Relaxed structures: Hf8C3As2N3

The amount of O in Hf8C3As2N3 was varied, by putting it in place of one N atom (site 1 of 2) in cells of 48 and 32 atoms. In each cell the atoms and the lattice relaxed.

Hf8C3As2N3 (P-3m1), relaxed in PBEsol (VASP):
{"group": "P-3m1", "cell": {"a": 3.294, "c": 22.8}, "sites": [["As", "2d", "1/3", "2/3", 0.2537], ["C", "1a", 0, 0, 0], ["C", "2d", "1/3", "2/3", 0.8824], ["Hf", "2c", 0, 0, 0.1688], ["Hf", "2c", 0, 0, 0.3367], ["Hf", "2d", "1/3", "2/3", 0.0562], ["Hf", "2d", "1/3", "2/3", 0.4432], ["N", "1b", 0, 0, 0.5], ["N", "2d", "1/3", "2/3", 0.6099]]}

O substituting for N (site 1 of 2) in Hf8C3As2N3 (P-3m1), 11.1% O, relaxed in r2SCAN (VASP):
{"group": "P-31m", "cell": {"a": 5.769, "c": 22.757}, "sites": [["As", "6k", 0, 0.3328, 0.2542], ["C", "1a", 0, 0, 0], ["C", "2c", "1/3", "2/3", 0], ["C", "6k", 0, 0.3335, 0.8813], ["Hf", "2e", 0, 0, 0.1694], ["Hf", "2e", 0, 0, 0.3371], ["Hf", "4h", "1/3", "2/3", 0.1694], ["Hf", "4h", "1/3", "2/3", 0.3353], ["Hf", "6k", 0, 0.3334, 0.0563], ["Hf", "6k", 0, 0.3477, 0.4412], ["N", "2d", "1/3", "2/3", 0.5], ["N", "6k", 0, 0.3288, 0.6095], ["O", "1b", 0, 0, 0.5]]}

O substituting for N (site 1 of 2) in Hf8C3As2N3 (P-3m1), 11.1% O, relaxed in PBEsol (VASP):
{"group": "P-31m", "cell": {"a": 5.718, "c": 22.743}, "sites": [["As", "6k", 0, 0.3327, 0.254], ["C", "1a", 0, 0, 0], ["C", "2c", "1/3", "2/3", 0], ["C", "6k", 0, 0.3335, 0.8822], ["Hf", "2e", 0, 0, 0.1688], ["Hf", "2e", 0, 0, 0.3378], ["Hf", "4h", "1/3", "2/3", 0.1689], ["Hf", "4h", "1/3", "2/3", 0.3362], ["Hf", "6k", 0, 0.3334, 0.0563], ["Hf", "6k", 0, 0.3459, 0.4419], ["N", "2d", "1/3", "2/3", 0.5], ["N", "6k", 0, 0.3302, 0.6097], ["O", "1b", 0, 0, 0.5]]}

O substituting for N (site 1 of 2) in Hf8C3As2N3 (P-3m1), 16.7% O, relaxed in r2SCAN (VASP):
{"group": "P-3m1", "cell": {"a": 3.332, "c": 45.479}, "sites": [["As", "2d", "1/3", "2/3", 0.3769], ["As", "2d", "1/3", "2/3", 0.8774], ["C", "2c", 0, 0, 0.2498], ["C", "2d", "1/3", "2/3", 0.1904], ["C", "2d", "1/3", "2/3", 0.6908], ["Hf", "2c", 0, 0, 0.0816], ["Hf", "2c", 0, 0, 0.165], ["Hf", "2c", 0, 0, 0.3346], ["Hf", "2c", 0, 0, 0.4179], ["Hf", "2d", "1/3", "2/3", 0.278], ["Hf", "2d", "1/3", "2/3", 0.4712], ["Hf", "2d", "1/3", "2/3", 0.7785], ["Hf", "2d", "1/3", "2/3", 0.9697], ["N", "1b", 0, 0, 0.5], ["N", "2d", "1/3", "2/3", 0.0543], ["N", "2d", "1/3", "2/3", 0.555], ["O", "1a", 0, 0, 0]]}

O substituting for N (site 1 of 2) in Hf8C3As2N3 (P-3m1), 16.7% O, relaxed in PBEsol (VASP):
{"group": "P-3m1", "cell": {"a": 3.303, "c": 45.446}, "sites": [["As", "2d", "1/3", "2/3", 0.3768], ["As", "2d", "1/3", "2/3", 0.8774], ["C", "2c", 0, 0, 0.2497], ["C", "2d", "1/3", "2/3", 0.1908], ["C", "2d", "1/3", "2/3", 0.6914], ["Hf", "2c", 0, 0, 0.0812], ["Hf", "2c", 0, 0, 0.1651], ["Hf", "2c", 0, 0, 0.3342], ["Hf", "2c", 0, 0, 0.4183], ["Hf", "2d", "1/3", "2/3", 0.2778], ["Hf", "2d", "1/3", "2/3", 0.4716], ["Hf", "2d", "1/3", "2/3", 0.7785], ["Hf", "2d", "1/3", "2/3", 0.9702], ["N", "1b", 0, 0, 0.5], ["N", "2d", "1/3", "2/3", 0.0543], ["N", "2d", "1/3", "2/3", 0.5551], ["O", "1a", 0, 0, 0]]}
